Relaxed structures: MgAl2O4

In MgAl2O4, one Al atom in 12 was replaced by Ag, Sb or Au. All runs used one cell of 42 atoms, in which the atoms and the lattice relaxed.

Ag substituting for Al in MgAl2O4 (Cmcm), 1 in 12, relaxed in HSE06:
42
Lattice="4.2221 -4.6323 0.0154 -4.2221 -4.6323 0.0154 0 0.0313 -9.3701" pbc="T T T"
O 1.407 -4.622 -9.347
Al 0.021 -5.88 -8.701
Al 2.794 -5.88 -8.701
Ag -2.815 -5.881 -8.574
O 1.407 -7.135 -8.355
O -1.222 -7.256 -8.294
O -0.185 -2.623 -8.309
O -0.024 -5.086 -7.025
O 2.839 -5.086 -7.025
Mg 1.407 -3.659 -7.028
Mg -1.39 -3.558 -6.956
Mg -0.017 -8.19 -6.941
O -2.815 -4.971 -6.875
O -1.425 -7.088 -5.67
O 1.407 -7.092 -5.693
O 0.017 -2.455 -5.685
Al -2.815 -5.869 -5.263
Al -0.002 -5.842 -5.345
Al 2.817 -5.842 -5.345
O -0.006 -9.223 -4.656
O -1.401 -4.591 -4.671
O 1.407 -4.591 -4.713
Al -2.815 -3.341 -3.997
Al -0.001 -3.34 -3.987
Al 2.815 -3.34 -3.987
O -1.412 -2.098 -3.661
O 0.005 -6.73 -3.646
O 1.407 -2.099 -3.6
O -2.815 -4.17 -2.361
O 0.036 -4.145 -2.36
O 2.779 -4.145 -2.36
Mg -1.371 -5.583 -2.266
Mg 1.407 -5.634 -2.318
Mg -0.036 -0.951 -2.281
O -1.413 -2.13 -1.061
O 0.006 -6.762 -1.046
O 1.407 -2.187 -0.962
Al -2.815 -3.391 -0.699
Al -0.032 -3.414 -0.67
Al 2.846 -3.414 -0.67
O -1.303 -4.627 -0.161
O 4.118 -4.627 -0.161

Ag substituting for Al in MgAl2O4 (Cmcm), 1 in 12, relaxed in PBEsol:
42
Lattice="4.2366 -4.6491 0.0154 -4.2366 -4.6491 0.0154 0 0.0313 -9.3985" pbc="T T T"
O 1.412 -4.635 -9.376
Al 0.016 -5.898 -8.727
Al 2.808 -5.898 -8.727
Ag -2.824 -5.895 -8.591
O 1.412 -7.164 -8.374
O -1.226 -7.291 -8.32
O -0.186 -2.642 -8.335
Mg 1.412 -3.663 -7.068
Mg -0.016 -8.22 -6.959
O -0.024 -5.103 -7.046
O 2.849 -5.103 -7.046
Mg -1.396 -3.571 -6.975
O -2.824 -4.978 -6.876
O -1.429 -7.117 -5.69
O 1.412 -7.121 -5.71
O 0.017 -2.468 -5.706
Al -0.001 -5.862 -5.363
Al 2.826 -5.862 -5.363
Al -2.824 -5.892 -5.279
O -0.008 -9.257 -4.667
O -1.405 -4.608 -4.682
O 1.412 -4.608 -4.725
Al -2.824 -3.353 -4.005
Al -0.001 -3.356 -4
Al 2.825 -3.356 -4
O 0.003 -6.752 -3.653
O -1.416 -2.103 -3.669
O 1.412 -2.106 -3.607
O -2.824 -4.187 -2.367
O 0.036 -4.162 -2.367
O 2.788 -4.162 -2.367
Mg 1.412 -5.66 -2.321
Mg -1.379 -5.609 -2.273
Mg -0.034 -0.96 -2.289
O 0.007 -6.784 -1.051
O -1.419 -2.135 -1.066
O 1.412 -2.191 -0.985
Al -2.824 -3.41 -0.697
Al -0.026 -3.422 -0.678
Al 2.85 -3.422 -0.678
O -1.305 -4.642 -0.164
O 4.13 -4.642 -0.164

Ag substituting for Al in MgAl2O4 (Cmcm), 1 in 12, relaxed in r2SCAN:
42
Lattice="4.2268 -4.6388 0.0146 -4.2268 -4.6388 0.0146 0 0.0296 -9.3895" pbc="T T T"
O 1.409 -4.63 -9.367
Al 0.019 -5.889 -8.72
Al 2.799 -5.889 -8.72
Ag -2.818 -5.883 -8.582
O 1.409 -7.148 -8.373
O -1.219 -7.275 -8.315
O -0.19 -2.636 -8.329
Mg 1.409 -3.659 -7.056
Mg -0.017 -8.198 -6.952
O -0.025 -5.094 -7.041
O 2.843 -5.094 -7.041
Mg -1.391 -3.559 -6.967
O -2.818 -4.964 -6.867
O -1.426 -7.098 -5.684
O 1.409 -7.101 -5.705
O 0.017 -2.459 -5.699
Al -0.002 -5.849 -5.359
Al 2.819 -5.849 -5.359
Al -2.818 -5.879 -5.272
O -0.008 -9.236 -4.664
O -1.401 -4.598 -4.679
O 1.409 -4.598 -4.723
Al -2.818 -3.346 -4.003
Al -0.001 -3.348 -3.995
Al 2.819 -3.348 -3.995
O 0.004 -6.741 -3.654
O -1.413 -2.102 -3.668
O 1.409 -2.105 -3.609
O -2.818 -4.178 -2.367
O 0.036 -4.153 -2.367
O 2.782 -4.153 -2.367
Mg -1.374 -5.597 -2.267
Mg 1.409 -5.648 -2.324
Mg -0.035 -0.958 -2.281
O -1.416 -2.134 -1.065
O 0.007 -6.773 -1.05
O 1.409 -2.194 -0.982
Al -2.818 -3.4 -0.702
Al -0.028 -3.417 -0.677
Al 2.846 -3.417 -0.677
O -1.3 -4.632 -0.168
O 4.118 -4.632 -0.168

Sb substituting for Al in MgAl2O4 (Cmcm), 1 in 12, relaxed in HSE06:
42
Lattice="4.2311 -4.6403 -0.0122 -4.2311 -4.6403 -0.0122 0 -0.0246 -9.5584" pbc="T T T"
Al 0.055 -5.921 -8.959
Al 2.766 -5.921 -8.959
Sb -2.821 -5.911 -8.671
O 1.41 -7.211 -8.589
O -1.259 -7.296 -8.544
O -0.151 -2.655 -8.531
O -0.046 -5.147 -7.211
O 2.867 -5.147 -7.211
Mg -0.02 -8.19 -7.1
Mg -1.39 -3.55 -7.088
Mg 1.41 -3.8 -6.938
O -2.821 -4.885 -6.788
O -1.423 -7.131 -5.823
O 1.41 -7.09 -5.823
O 0.012 -2.491 -5.811
Al -0.015 -5.882 -5.472
Al 2.836 -5.882 -5.472
Al -2.821 -5.879 -5.336
O 1.41 -4.614 -4.901
O -1.36 -4.636 -4.712
O 4.181 -4.636 -4.712
Al -2.821 -3.368 -4.093
Al -0.013 -3.381 -4.077
Al 2.833 -3.381 -4.077
O 0.008 -6.778 -3.766
O -1.418 -2.138 -3.754
O 1.41 -2.151 -3.725
O 0.046 -4.198 -2.468
O 2.775 -4.198 -2.468
Mg 1.41 -5.679 -2.413
Mg -1.382 -5.613 -2.357
O -2.821 -4.192 -2.436
Mg -0.028 -0.973 -2.345
O 0.013 -6.802 -1.121
O 1.41 -2.252 -1.106
O -1.424 -2.162 -1.109
Al -2.821 -3.395 -0.777
Al 0.003 -3.423 -0.791
Al 2.818 -3.423 -0.791
O -1.239 -4.648 -0.264
O 4.06 -4.648 -0.264
O 1.41 -4.698 -0.046

Sb substituting for Al in MgAl2O4 (Cmcm), 1 in 12, relaxed in PBEsol:
42
Lattice="4.2455 -4.66 -0.0154 -4.2455 -4.66 -0.0154 0 -0.0315 -9.5652" pbc="T T T"
Al 0.052 -5.962 -8.961
Al 2.778 -5.962 -8.961
Sb -2.83 -5.933 -8.674
O -1.249 -7.358 -8.553
O 1.415 -7.252 -8.592
O -0.166 -2.698 -8.538
O -0.049 -5.176 -7.222
O 2.879 -5.176 -7.222
Mg -0.023 -8.224 -7.102
Mg -1.393 -3.564 -7.086
Mg 1.415 -3.809 -6.995
O -2.83 -4.893 -6.806
O -1.43 -7.162 -5.837
O 1.415 -7.123 -5.833
O 0.015 -2.502 -5.822
Al -0.014 -5.904 -5.481
Al 2.844 -5.904 -5.481
Al -2.83 -5.908 -5.352
O 1.415 -4.632 -4.904
O -1.365 -4.655 -4.726
O 4.195 -4.655 -4.726
Al -2.83 -3.384 -4.099
Al -0.01 -3.398 -4.082
Al 2.84 -3.398 -4.082
O 0.005 -6.803 -3.769
O -1.42 -2.143 -3.754
O 1.415 -2.155 -3.723
O 0.042 -4.22 -2.466
O 2.789 -4.22 -2.466
Mg 1.415 -5.704 -2.419
Mg -1.392 -5.648 -2.367
O -2.83 -4.212 -2.444
Mg -0.024 -0.988 -2.351
O 0.013 -6.828 -1.127
O 1.415 -2.26 -1.119
O -1.429 -2.168 -1.111
Al -2.83 -3.411 -0.781
Al 0.003 -3.438 -0.785
Al 2.828 -3.438 -0.785
O -1.265 -4.675 -0.26
O 4.095 -4.675 -0.26
O 1.415 -4.716 -0.043

Sb substituting for Al in MgAl2O4 (Cmcm), 1 in 12, relaxed in r2SCAN:
42
Lattice="4.2349 -4.6469 -0.0142 -4.2349 -4.6469 -0.0142 0 -0.0289 -9.5675" pbc="T T T"
Al 0.054 -5.937 -8.967
Al 2.769 -5.937 -8.967
Sb -2.823 -5.92 -8.67
O -1.251 -7.321 -8.557
O 1.412 -7.225 -8.597
O -0.16 -2.674 -8.542
O -0.047 -5.156 -7.222
O 2.87 -5.156 -7.222
Mg -0.02 -8.198 -7.107
Mg -1.392 -3.551 -7.093
Mg 1.412 -3.799 -6.964
O -2.823 -4.883 -6.795
O -1.424 -7.139 -5.834
O 1.412 -7.099 -5.831
O 0.013 -2.492 -5.82
Al -0.014 -5.889 -5.481
Al 2.838 -5.889 -5.481
Al -2.823 -5.888 -5.346
O 1.412 -4.619 -4.907
O -1.361 -4.643 -4.721
O 4.184 -4.643 -4.721
Al -2.823 -3.374 -4.097
Al -0.012 -3.388 -4.081
Al 2.835 -3.388 -4.081
O 0.007 -6.788 -3.771
O -1.418 -2.141 -3.757
O 1.412 -2.154 -3.729
O 0.044 -4.206 -2.47
O 2.779 -4.206 -2.47
Mg 1.412 -5.691 -2.417
Mg -1.385 -5.63 -2.361
O -2.823 -4.201 -2.442
Mg -0.026 -0.983 -2.347
O 0.014 -6.814 -1.126
O 1.412 -2.257 -1.112
O -1.426 -2.167 -1.111
Al -2.823 -3.403 -0.782
Al 0.002 -3.429 -0.792
Al 2.821 -3.429 -0.792
O -1.248 -4.659 -0.267
O 4.071 -4.659 -0.267
O 1.412 -4.706 -0.048

Au substituting for Al in MgAl2O4 (Cmcm), 1 in 12, relaxed in HSE06:
42
Lattice="4.235 -4.6375 0.0135 -4.235 -4.6375 0.0135 0 0.0276 -9.3888" pbc="T T T"
O 1.412 -4.635 -9.369
Al 0.032 -5.892 -8.727
Al 2.792 -5.892 -8.727
Au -2.823 -5.92 -8.554
O 1.412 -7.15 -8.384
O -1.182 -7.282 -8.318
O -0.23 -2.645 -8.331
O -0.027 -5.097 -7.044
O 2.851 -5.097 -7.044
Mg 1.412 -3.683 -6.993
Mg -1.399 -3.565 -6.955
Mg -0.013 -8.203 -6.941
O -2.823 -4.97 -6.859
O -1.431 -7.093 -5.682
O 1.412 -7.097 -5.706
O 0.019 -2.456 -5.696
Al -0.004 -5.848 -5.358
Al 2.827 -5.848 -5.358
Al -2.823 -5.87 -5.262
O -0.012 -9.229 -4.665
O -1.4 -4.592 -4.679
O 1.412 -4.589 -4.743
Al -2.823 -3.338 -4.006
Al -0.002 -3.34 -3.996
Al 2.825 -3.34 -3.996
O 0.006 -6.735 -3.661
O -1.418 -2.098 -3.674
O 1.412 -2.1 -3.608
O -2.823 -4.173 -2.375
O 0.041 -4.148 -2.375
O 2.782 -4.148 -2.375
Mg -1.372 -5.58 -2.272
Mg 1.412 -5.64 -2.319
Mg -0.04 -0.943 -2.285
O 0.009 -6.77 -1.06
O -1.42 -2.132 -1.074
O 1.412 -2.204 -0.944
Al -2.823 -3.398 -0.708
Al -0.035 -3.418 -0.684
Al 2.858 -3.418 -0.684
O -1.301 -4.636 -0.198
O 4.124 -4.636 -0.198

Au substituting for Al in MgAl2O4 (Cmcm), 1 in 12, relaxed in PBEsol:
42
Lattice="4.2491 -4.6547 0.0146 -4.2491 -4.6547 0.0146 0 0.0297 -9.415" pbc="T T T"
O 1.416 -4.645 -9.393
Al 0.026 -5.91 -8.749
Al 2.807 -5.91 -8.749
Au -2.833 -5.931 -8.571
O 1.416 -7.178 -8.399
O -0.229 -2.666 -8.353
O -1.187 -7.321 -8.338
O -0.028 -5.113 -7.063
O 2.861 -5.113 -7.063
Mg 1.416 -3.683 -7.05
Mg -0.013 -8.231 -6.951
Mg -1.404 -3.576 -6.966
O -2.833 -4.978 -6.864
O -1.435 -7.122 -5.699
O 1.416 -7.124 -5.72
O 0.018 -2.467 -5.714
Al -0.002 -5.866 -5.373
Al 2.835 -5.866 -5.373
Al -2.833 -5.896 -5.275
O -0.013 -9.262 -4.675
O -1.404 -4.608 -4.689
O 1.416 -4.607 -4.749
Al -2.833 -3.35 -4.014
Al -0.002 -3.355 -4.007
Al 2.834 -3.355 -4.007
O 0.004 -6.756 -3.665
O -1.42 -2.101 -3.68
O 1.416 -2.104 -3.611
O -2.833 -4.189 -2.38
O 0.042 -4.164 -2.379
O 2.79 -4.164 -2.379
Mg 1.416 -5.665 -2.324
Mg -1.379 -5.605 -2.28
Mg -0.038 -0.951 -2.295
O 0.009 -6.792 -1.062
O -1.425 -2.137 -1.076
O 1.416 -2.203 -0.959
Al -2.833 -3.416 -0.705
Al -0.029 -3.427 -0.69
Al 2.862 -3.427 -0.69
O -1.303 -4.654 -0.202
O 4.136 -4.654 -0.202

Au substituting for Al in MgAl2O4 (Cmcm), 1 in 12, relaxed in r2SCAN:
42
Lattice="4.24 -4.6441 0.0133 -4.24 -4.6441 0.0133 0 0.027 -9.407" pbc="T T T"
O 1.413 -4.641 -9.386
Al 0.03 -5.9 -8.745
Al 2.796 -5.9 -8.745
Au -2.827 -5.922 -8.56
O 1.413 -7.162 -8.399
O -1.178 -7.303 -8.336
O -0.235 -2.659 -8.349
O -0.029 -5.104 -7.059
O 2.855 -5.104 -7.059
Mg 1.413 -3.68 -7.031
Mg -1.4 -3.566 -6.961
Mg -0.014 -8.21 -6.947
O -2.827 -4.964 -6.854
O -1.432 -7.103 -5.695
O 1.413 -7.105 -5.717
O 0.019 -2.458 -5.708
Al -0.003 -5.854 -5.37
Al 2.83 -5.854 -5.37
Al -2.827 -5.882 -5.27
O -0.014 -9.242 -4.673
O -1.4 -4.598 -4.686
O 1.413 -4.597 -4.75
Al -2.827 -3.344 -4.012
Al -0.002 -3.347 -4.003
Al 2.829 -3.347 -4.003
O 0.005 -6.745 -3.667
O -1.419 -2.101 -3.68
O 1.413 -2.104 -3.614
O -2.827 -4.18 -2.381
O 0.042 -4.155 -2.38
O 2.785 -4.155 -2.38
Mg 1.413 -5.653 -2.328
Mg -1.375 -5.593 -2.273
Mg -0.038 -0.949 -2.287
O 0.009 -6.78 -1.063
O -1.423 -2.136 -1.076
O 1.413 -2.208 -0.957
Al -2.827 -3.406 -0.71
Al -0.032 -3.422 -0.69
Al 2.858 -3.422 -0.69
O -1.298 -4.643 -0.206
O 4.125 -4.643 -0.206
